Tetragonal Ag2MnGeS4 from first principles

The starting structure is a calculated one, made by putting other elements into a structure from the Materials Project or the Crystallography Open Database and relaxing it with the learned potential PET-OMat.

We optimised the atoms and lattice with plane-wave HSE06 in our DFT code, keeping the symmetry. We then ran PBEsol+U (VASP; U = 4 eV on Mn d) on the result. For comparison we relaxed it with r2SCAN (our DFT code).

Computing times, on virtual CPUs of a shared AMD EPYC server
Method | k-points | One run
HSE06 (our DFT code) | 3×3×2 | 51 s on 4 CPUs
r2SCAN (our DFT code) | 5×5×3 | 82 s on 2 CPUs
PBEsol+U (VASP) | 5×5×3 | not given
r2SCAN+rVV10 (our DFT code) | 5×5×3 | 60 s on 2 CPUs
TASK (VASP) | 5×5×3 | not given
PBE0 (our DFT code) | 3×3×2 | 70 s on 4 CPUs
PBEsol+DMFT (w2dynamics) | 6×6×6 | not given
One run is the wall time to compute the 16-atom cell from scratch, at fixed geometry with those k-points, plus any analysis of its bands, orbitals and charges, which differs between methods. Semilocal runs correct the energies, forces and stresses of HSE06 (our DFT code) and PBE0 (our DFT code) for a coarse k-mesh, and a single run's time leaves them out. DMFT's k-points and times are for primitive cells, which can have fewer atoms, and one run covers its bands and all the iterations of its loop.

The formation energy's elemental references include antiferromagnetic fcc Mn and the S8 molecule. The HSE06 k-mesh is coarse, which can put its gap about 0.05 eV off. Bulk Ag2MnGeS4 was computed with one antiparallel order, which can lower its symmetry. At its relaxed geometry under PBEsol, the parallel order ends about 30 meV per magnetic atom higher, and no other order was tried.

Tetragonal, I-4 (No. 82), with a = 5.764 Å, c = 10.830 Å
S 8g (0.268, 0.214, 0.3688)
Mn 2b (0, 0, 1/2)
Ge 2d (1/2, 0, 1/4)
Ag 2a (0, 0, 0), 2c (0, 1/2, 1/4)

Mn has 4 S at 2.43 Å; Ag has 4 S at 2.55 to 2.60 Å; Ge has 4 S at 2.23 Å.

Property | HSE06 | r2SCAN | PBEsol+U
Band gap (eV) | 2.34 | 1.56 | 1.18
Formation energy (eV/atom) | −0.562 | −0.546 | n/a
Volume per atom (Å³) | 22.49 | 22.06 | n/a
Harmonic-mean electron mass (m_e) | n/a | 0.278 | n/a
Harmonic-mean hole mass (m_e) | n/a | 1.46 | n/a

In HSE06 the gap is direct. PBEsol in our DFT code disagrees on the formation energy, giving −0.326 eV/atom. The machine-learned potential MACE-MPA-0 disagrees on the formation energy, giving −0.348 eV/atom. Dynamical mean-field theory (PBEsol+DMFT in w2dynamics; U = 6 eV and J = 0.76 eV on Mn d; a static U of 3 eV on S p) describes the paramagnet at 600 K. Such results depend on U and J, and a gap is typically 0.6 eV off. The paramagnet is an insulator, whose states are 10% Mn d just below the gap and 1% just above. It has a gap of about 1.6 eV and unscreened d moments of up to 4.8 μB.

At 0 K, HSE06 finds no imaginary vibration at the zone centre.